Relaxed structures: FePtNi3

In FePtNi3, a fraction x of the Ni atoms was replaced by Cu. Every composition used one cell of 10 atoms with 6 of these sites, and the atoms and the lattice relaxed.

FePtNi3 (Cm), spin-polarized, relaxed in PBEsol (VASP):
{"group": "Cm", "cell": {"a": 4.472, "b": 2.584, "c": 10.325, "beta": 98.27}, "sites": [["Fe", "2a", 0.0951, 0.5, 0.7866], ["Ni", "2a", 0.1983, 0, 0.5951], ["Ni", "2a", 0.3013, 0.5, 0.4028], ["Ni", "2a", 0.4052, 0, 0.2149], ["Pt", "2a", 0, 0, 0.0007]]}

FePtCu3 (Cm), spin-polarized, relaxed in PBEsol (VASP):
{"group": "Cm", "cell": {"a": 4.545, "b": 2.618, "c": 10.523, "beta": 98.35}, "sites": [["Cu", "2a", 0.1994, 0, 0.5963], ["Cu", "2a", 0.3011, 0.5, 0.4026], ["Cu", "2a", 0.4035, 0, 0.2109], ["Fe", "2a", 0.0965, 0.5, 0.792], ["Pt", "2a", 0.4996, 0.5, 0.9982]]}
